Relaxed structures: K2PdBr4

In K2PdBr4, every Pd atom was replaced by Cu or Pt. Each began in the structure of K2PdBr4, and the atoms and the lattice relaxed within its symmetry.

K2PdBr4 (P4/mmm), relaxed in PBEsol (VASP):
{"group": "P4/mmm", "cell": {"a": 7.343, "c": 4.3}, "sites": [["Br", "4j", 0.2342, 0.2342, 0], ["K", "2e", 0, 0.5, 0.5], ["Pd", "1a", 0, 0, 0]]}

K2PdBr4 (P4/mmm), relaxed in LDA (Quantum ESPRESSO):
{"group": "P4/mmm", "cell": {"a": 7.141, "c": 4.109}, "sites": [["Br", "4j", 0.2394, 0.2394, 0], ["K", "2e", 0, 0.5, 0.5], ["Pd", "1a", 0, 0, 0]]}

K2CuBr4 (P4/mmm), spin-polarized, relaxed in LDA (Quantum ESPRESSO):
{"group": "P4/mmm", "cell": {"a": 7.038, "c": 4.126}, "sites": [["Br", "4j", 0.2392, 0.2392, 0], ["Cu", "1a", 0, 0, 0], ["K", "2e", 0, 0.5, 0.5]]}

K2PtBr4 (P4/mmm), relaxed in PBEsol (VASP):
{"group": "P4/mmm", "cell": {"a": 7.314, "c": 4.339}, "sites": [["Br", "4j", 0.2352, 0.2352, 0], ["K", "2e", 0, 0.5, 0.5], ["Pt", "1a", 0, 0, 0]]}

K2PtBr4 (P4/mmm), relaxed in LDA (Quantum ESPRESSO):
{"group": "P4/mmm", "cell": {"a": 7.12, "c": 4.132}, "sites": [["Br", "4j", 0.2402, 0.2402, 0], ["K", "2e", 0, 0.5, 0.5], ["Pt", "1a", 0, 0, 0]]}

K2CuBr4 (P4/mmm), held on the lattice of K2PdBr4, spin-polarized, relaxed in PBEsol (VASP):
{"group": "P4/mmm", "cell": {"a": 7.344, "c": 4.3}, "sites": [["Br", "4j", 0.2319, 0.2319, 0], ["Cu", "1a", 0, 0, 0], ["K", "2e", 0, 0.5, 0.5]]}

K2CuBr4 (P4/mmm), held on the lattice of K2PdBr4, spin-polarized, relaxed in LDA (Quantum ESPRESSO) (doubtful):
{"group": "P4/mmm", "cell": {"a": 7.141, "c": 4.109}, "sites": [["Br", "4j", 0.2362, 0.2362, 0], ["Cu", "1a", 0, 0, 0], ["K", "2e", 0, 0.5, 0.5]]}
